Relaxed structures: ZrSnSSe3

In ZrSnSSe3, one S atom in 4 was replaced by P, Cl or Br. All runs used one cell of 24 atoms, in which the atoms and the lattice relaxed.

ZrSnSSe3 (P3m1), relaxed in PBE+D3(BJ) (GPAW):
{"group": "P3m1", "cell": {"a": 3.754, "c": 11.946}, "sites": [["S", "1a", 0, 0, 0.8772], ["Se", "1a", 0, 0, 0.3661], ["Se", "1c", "2/3", "1/3", 0.1272], ["Se", "1c", "2/3", "1/3", 0.6365], ["Sn", "1b", "1/3", "2/3", 0.5013], ["Zr", "1b", "1/3", "2/3", 0.9918]]}

P substituting for S in ZrSnSSe3 (P3m1), 1 in 4, relaxed in PBE+D3(BJ) (GPAW):
{"group": "P3m1", "cell": {"a": 7.517, "c": 11.662}, "sites": [["P", "1a", 0, 0, 0.8681], ["S", "3d", 0.501, 0.0019, 0.8745], ["Se", "1a", 0, 0, 0.3642], ["Se", "1b", "1/3", "2/3", 0.1294], ["Se", "1b", "1/3", "2/3", 0.6399], ["Se", "3d", 0.0004, 0.5002, 0.3634], ["Se", "3d", 0.3326, 0.1663, 0.6413], ["Se", "3d", 0.3338, 0.1669, 0.1302], ["Sn", "1c", "2/3", "1/3", 0.5023], ["Sn", "3d", 0.1666, 0.3331, 0.5023], ["Zr", "1c", "2/3", "1/3", 0.9902], ["Zr", "3d", 0.1647, 0.3294, 0.9902]]}

Cl substituting for S in ZrSnSSe3 (P3m1), 1 in 4, relaxed in PBE+D3(BJ) (GPAW):
{"group": "P3m1", "cell": {"a": 7.488, "c": 11.992}, "sites": [["Cl", "1a", 0, 0, 0.8706], ["S", "3d", 0.0019, 0.5009, 0.8774], ["Se", "1a", 0, 0, 0.3652], ["Se", "1b", "1/3", "2/3", 0.1334], ["Se", "1b", "1/3", "2/3", 0.6353], ["Se", "3d", 0.3298, 0.1649, 0.1271], ["Se", "3d", 0.3342, 0.1671, 0.635], ["Se", "3d", 0.5001, 0.0002, 0.3648], ["Sn", "1c", "2/3", "1/3", 0.4996], ["Sn", "3d", 0.1667, 0.3334, 0.5002], ["Zr", "1c", "2/3", "1/3", 0.9942], ["Zr", "3d", 0.1726, 0.3452, 0.9962]]}

Br substituting for S in ZrSnSSe3 (P3m1), 1 in 4, relaxed in PBE+D3(BJ) (GPAW):
{"group": "P3m1", "cell": {"a": 7.502, "c": 12.07}, "sites": [["Br", "1a", 0, 0, 0.8594], ["S", "3d", 0.0018, 0.5009, 0.8807], ["Se", "1a", 0, 0, 0.3657], ["Se", "1b", "1/3", "2/3", 0.1363], ["Se", "1b", "1/3", "2/3", 0.6339], ["Se", "3d", 0.0012, 0.5006, 0.3643], ["Se", "3d", 0.3298, 0.1649, 0.1281], ["Se", "3d", 0.3369, 0.1685, 0.6323], ["Sn", "1c", "2/3", "1/3", 0.4961], ["Sn", "3d", 0.1668, 0.3335, 0.4995], ["Zr", "1c", "2/3", "1/3", 0.9962], ["Zr", "3d", 0.1736, 0.3471, 0.9992]]}
